Relaxed structures: GeSi3O8

In GeSi3O8, every Ge atom was replaced by Ti, Sn or Hf. Each began in the structure of GeSi3O8, and the atoms and the lattice relaxed within its symmetry.

HfSi3O8 (P2/m), relaxed in PBE (VASP):
{"group": "P2/m", "cell": {"a": 4.371, "b": 2.831, "c": 8.876, "beta": 90.23}, "sites": [["Hf", "1a", 0, 0, 0], ["O", "2m", 0.3059, 0, 0.3609], ["O", "2m", 0.3146, 0, 0.8212], ["O", "2n", 0.1887, 0.5, 0.5924], ["O", "2n", 0.2289, 0.5, 0.1167], ["Si", "1c", 0, 0, 0.5], ["Si", "2n", 0.4973, 0.5, 0.7302]]}

HfSi3O8 (P2/m), held on the lattice of GeSi3O8, relaxed in PBE (VASP):
{"group": "P2/m", "cell": {"a": 4.291, "b": 2.747, "c": 8.607, "beta": 90.29}, "sites": [["Hf", "1a", 0, 0, 0], ["O", "2m", 0.3089, 0, 0.3635], ["O", "2m", 0.3112, 0, 0.8218], ["O", "2n", 0.1858, 0.5, 0.5944], ["O", "2n", 0.2339, 0.5, 0.1188], ["Si", "1c", 0, 0, 0.5], ["Si", "2n", 0.4954, 0.5, 0.7293]]}
